Relaxed structures: WO2

In WO2, every W atom was replaced by Ge or Sn. Each began in the structure of WO2, and the atoms and the lattice relaxed within its symmetry.

WO2 (P42/mnm), relaxed in LDA (GPAW):
{"group": "P4_2/mnm", "cell": {"a": 4.906, "c": 2.651}, "sites": [["O", "4f", 0.2198, 0.7802, 0.5], ["W", "2a", 0, 0, 0]]}

WO2 (P42/mnm), relaxed in LAK (VASP):
{"group": "P4_2/mnm", "cell": {"a": 5.005, "c": 2.694}, "sites": [["O", "4f", 0.2204, 0.7796, 0.5], ["W", "2a", 0, 0, 0]]}

SnO2 (P42/mnm), held on the lattice of WO2, relaxed in r2SCAN (VASP):
{"group": "P4_2/mnm", "cell": {"a": 4.981, "c": 2.682}, "sites": [["O", "4f", 0.2053, 0.7947, 0.5], ["Sn", "2a", 0, 0, 0]]}

SnO2 (P42/mnm), held on the lattice of WO2, relaxed in PBEsol (VASP):
{"group": "P4_2/mnm", "cell": {"a": 4.966, "c": 2.678}, "sites": [["O", "4f", 0.2058, 0.7942, 0.5], ["Sn", "2a", 0, 0, 0]]}

SnO2 (P42/mnm), held on the lattice of WO2, relaxed in LAK (VASP):
{"group": "P4_2/mnm", "cell": {"a": 5.005, "c": 2.694}, "sites": [["O", "4f", 0.2032, 0.7968, 0.5], ["Sn", "2a", 0, 0, 0]]}
